Cubic Y3Ni6Si2 from first principles

The starting structure is Materials Project mp-1207795.

Method
VASP relaxed the atoms and the lattice in PBE, with PBE PAW potentials (Si, Ni_pv, Y_sv), a 520 eV cutoff, Gaussian smearing of 0.1 eV and 4×4×4 k-points along the computed cell's own vectors. The spins are collinear and spin–orbit coupling is left out, so no moment has an orbital part. An atom's moment is the part within a sphere round it, so the atoms' moments needn't add up to the cell's.

Computing times, on virtual CPUs of a shared server
Method | k-points | Work | Runs | Total CPU time
PBE (VASP) | 4×4×4 | 1 cell of 22 atoms, relaxed | 4 | 4 h
A total includes any relaxation, mostly from another method's geometry, and further runs for band edges, spin states, other properties or references, whose cells and meshes can differ.

The PBE formation energy is against the pure elements, each relaxed by the same method, and has no fitted corrections. In a test on known compounds, such values lay typically 0.05 eV per atom from measured enthalpies, and over 0.18 in one case of ten. It doesn't show whether the crystal is stable against other compounds.

Structure
The crystal is cubic, Im-3m (No. 229), with a = 8.766 Å. These and the sites are of the conventional cell, and the computed one has 22 atoms.

Element | Site | Position | Spin moment in PBE (μB)
Si | 8c | 1/4, 1/4, 1/4 | 0.00
Ni | 24h | 0, 0.3296, 0.3296 | 0.00
Y | 12e | 0, 0, 0.2860 | 0.00

Results
Net spin moment of the 22-atom cell: PBE gives 0.00 μB
Formation energy: PBE gives −0.657 eV/atom
Volume: PBE gives 15.31 Å³ per atom

In PBE the state given has no atom with a moment of 0.1 μB or more, and no gap or one of under 0.1 eV. Its spins started with sizes of 1.5 μB on Ni. The crystal was first relaxed from a start with parallel spins, and two other patterns of signs were then tried at that geometry. Both ended with much the same moments as the first. An order that wasn't tried may lie lower. The relaxation kept the symmetry of the atoms and their starting spins. Any distortions of under 0.02 Å were then averaged out.